Relaxed structures: MoN

Biaxial strain was applied to MoN in the (0001) plane. Positive strain is tensile. The atoms and the rest of the lattice relaxed, so that the only stress is the imposed one.

MoN (P63mc), -1% biaxial strain in the (0001) plane, relaxed in PBEsol (VASP):
{"group": "P6_3mc", "cell": {"a": 5.625, "c": 5.665}, "sites": [["Mo", "2a", 0, 0, 0.4859], ["Mo", "6c", 0.0173, 0.5086, 0.9923], ["N", "2b", "1/3", "2/3", 0.7245], ["N", "6c", 0.1667, 0.3334, 0.2466]]}

MoN (P63mc), -3% biaxial strain in the (0001) plane, relaxed in PBEsol (VASP):
{"group": "P6_3mc", "cell": {"a": 5.511, "c": 5.732}, "sites": [["Mo", "2a", 0, 0, 0.4951], ["Mo", "6c", 0.0109, 0.5054, 0.4897], ["N", "2b", "1/3", "2/3", 0.7522], ["N", "6c", 0.1668, 0.3336, 0.2369]]}

MoN (P63mc), -3% biaxial strain in the (0001) plane, other dimensions held, relaxed in PBEsol (VASP):
{"group": "P6_3mc", "cell": {"a": 5.511, "c": 5.631}, "sites": [["Mo", "2a", 0, 0, 0.4882], ["Mo", "6c", 0.0117, 0.5058, 0.9916], ["N", "2b", "1/3", "2/3", 0.7287], ["N", "6c", 0.1668, 0.3335, 0.2451]]}
